Tetragonal B5PN2Sb2 from first principles

This crystal was derived from Ga5PAs2Sb2 (I-4m2; itself made from GaSb by substitution) by replacing Ga by B, then replacing As by N.

VASP relaxed the cell in r2SCAN, with PBE PAW potentials (B, N, P, Sb), a 520 eV cutoff, Gaussian smearing of 0.1 eV. That geometry also served for the hybrid HSE06 (VASP). A copy was also relaxed with PBEsol (VASP) and the machine-learned potential PET-OMAD-S.

Computing times, on virtual CPUs of a shared Intel Xeon server
Method | k-points | One run
r2SCAN (VASP) | 10×10×10 | 2.4 min on 2 CPUs
PBEsol (VASP) | 10×10×10 | 2.4 min on 1 CPU
SCAN (VASP) | 10×10×10 | 6.8 min on 1 CPU
SCAN+rVV10 (VASP) | 10×10×10 | 3.1 min on 2 CPUs
HSE06 (VASP) | 10×10×10 | 47 min on 16 CPUs
PET-OMAD-S | n/a | under 1 s on 1 CPU
One run is the wall time to compute the 10-atom cell from scratch, at fixed geometry with those k-points, plus any analysis of its bands, orbitals and charges, which differs between methods. HSE06 (VASP) takes its exact exchange from every second k-point along each axis.

A machine-learned potential finds that this structure, once disturbed, distorts and gains at least 348 meV per atom. Spin-orbit coupling is left out of the properties listed below, though the crystal holds Sb. The formation energy's elemental references include orthorhombic P. The density of states is a broadened average over interpolated bands, and can be 20% or more from the value at the Fermi level itself.

data_B5PN2Sb2
_symmetry_space_group_name_H-M 'I-4m2'
_symmetry_Int_Tables_number 119
_cell_length_a 3.179
_cell_length_b 3.179
_cell_length_c 22.548
_cell_angle_alpha 90
_cell_angle_beta 90
_cell_angle_gamma 90
loop_
_atom_site_label
_atom_site_fract_x
_atom_site_fract_y
_atom_site_fract_z
P1 0 0.5 0.25
B1 0 0 0.2019
B2 0 0 0.4289
B3 0 0 0
N1 0 0.5 0.0344
Sb1 0.5 0 0.1367

Property | Method and value
Band gap (eV) | r2SCAN gives 0.28, HSE06 gives 0.92, PBEsol gives 0.00
Formation energy (eV/atom) | r2SCAN gives 0.367, PBEsol gives 0.330, PET-OMAD-S gives 0.278
Volume per atom (Å³) | r2SCAN gives 11.39, PBEsol gives 11.23, PET-OMAD-S gives 11.17
Bulk modulus (GPa) | PET-OMAD-S gives 175
Density of states at E_F (states/eV per atom) | PBEsol gives 0.04

The r2SCAN gap is so narrow that the bands may be crossed or inverted.

At 0 K, PET-OMAD-S finds no imaginary vibration in a supercell of 40 atoms. In r2SCAN it is unstable against its elements.